Relaxed structures: Ga2O3

In Ga2O3, every Ga atom was replaced by Al or In. Each began in the structure of Ga2O3, and the atoms and the lattice relaxed within its symmetry.

Al2O3 (C2/m), held on the lattice of Ga2O3, relaxed in PBEsol (VASP):
{"group": "C2/m", "cell": {"a": 12.282, "b": 3.05, "c": 5.814, "beta": 103.72}, "sites": [["Al", "4i", 0.0878, 0, 0.7961], ["Al", "4i", 0.1565, 0.5, 0.317], ["O", "4i", 0.0067, 0.5, 0.7407], ["O", "4i", 0.1524, 0, 0.1108], ["O", "4i", 0.1754, 0, 0.5735]]}
